Relaxed structures: CoPdSi2

Biaxial strain was applied to CoPdSi2 in the (001) plane. Positive strain is tensile. The atoms and the rest of the lattice relaxed, so that the only stress is the imposed one.

CoPdSi2 (P21), -1.5% biaxial strain in the (001) plane, relaxed in PBEsol (Quantum ESPRESSO):
{"group": "P2_1", "cell": {"a": 4.521, "b": 4.544, "c": 4.706, "beta": 91.66}, "sites": [["Co", "2a", 0.3472, 0.1552, 0.5964], ["Pd", "2a", 0.1481, 0.8527, 0.0952], ["Si", "2a", 0.1646, 0.6503, 0.5785], ["Si", "2a", 0.3626, 0.3418, 0.1189]]}

CoPdSi2 (P21), -3% biaxial strain in the (001) plane, relaxed in PBEsol (Quantum ESPRESSO):
{"group": "P2_1", "cell": {"a": 4.452, "b": 4.474, "c": 4.829, "beta": 91.44}, "sites": [["Co", "2a", 0.3488, 0.155, 0.5918], ["Pd", "2a", 0.1462, 0.8506, 0.0968], ["Si", "2a", 0.1608, 0.653, 0.5767], ["Si", "2a", 0.3653, 0.3414, 0.1234]]}

CoPdSi2 (P21), -4.5% biaxial strain in the (001) plane, relaxed in PBEsol (Quantum ESPRESSO):
{"group": "P2_1", "cell": {"a": 4.383, "b": 4.405, "c": 4.994, "beta": 91.45}, "sites": [["Co", "2a", 0.352, 0.1551, 0.5876], ["Pd", "2a", 0.1412, 0.849, 0.1039], ["Si", "2a", 0.1573, 0.6549, 0.574], ["Si", "2a", 0.3715, 0.341, 0.1259]]}

CoPdSi2 (P21), -4.5% biaxial strain in the (001) plane, other dimensions held, relaxed in PBEsol (Quantum ESPRESSO):
{"group": "P2_1", "cell": {"a": 4.383, "b": 4.405, "c": 4.606, "beta": 91.75}, "sites": [["Co", "2a", 0.3469, 0.1578, 0.5962], ["Pd", "2a", 0.1481, 0.8496, 0.0955], ["Si", "2a", 0.1628, 0.6518, 0.5808], ["Si", "2a", 0.3639, 0.3409, 0.1202]]}
